Crystal record: ZrTa3Si2Ge2 (Fmmm)

ZrTa3Si2Ge2 was derived from Ti2SiGe (Pmm2; itself made from TiSi by substitution) by replacing Ti by Zr, then replacing 75% of the Zr by Ta in an ordered pattern.

Structure relaxed by PBE in the program VASP. Also run on that structure: r2SCAN (VASP). Relaxed separately: the machine-learned potential PET-OMAD-S.

Computing times, on virtual CPUs of a shared server
Method | k-points | One run
PBE (VASP) | 7×7×7 | 4.1 min on 2 CPUs
r2SCAN (VASP) | 7×7×7 | 4 min on 4 CPUs
PET-OMAD-S | n/a | under 1 s on 1 CPU
One run is the wall time to compute the 8-atom cell from scratch, at fixed geometry with those k-points, plus any analysis of its bands, orbitals and charges, which differs between methods.

A machine-learned potential finds that this structure, once disturbed, distorts and gains at least 34 meV per atom. The density of states is a broadened average over interpolated bands, and can be 20% or more from the value at the Fermi level itself.

{"space_group": "Fmmm (No. 69)", "abc_angstrom": [7.305, 7.704, 9.654], "angles": [90, 90, 90], "sites": [["Si", "8c", 0, 0.25, 0.25], ["Ta", "8d", 0.25, 0, 0.25], ["Ta", "4b", 0, 0, 0.5], ["Zr", "4a", 0, 0, 0], ["Ge", "8e", 0.25, 0.25, 0]]}

Property | Method and value
Formation energy (eV/atom) | PBE gives −0.231, PET-OMAD-S gives −0.298
Volume per atom (Å³) | PBE gives 16.98, PET-OMAD-S gives 16.46
Bulk modulus (GPa) | PET-OMAD-S gives 164
Density of states within 0.4 eV of E_F (states/eV per atom) | PBE gives 0.45, r2SCAN gives 0.41

It has no band gap in PBE, and the states at the Fermi level are mainly Ta d.

At 0 K, PET-OMAD-S finds it unstable, with imaginary vibration at the zone centre (down to 70i cm⁻¹).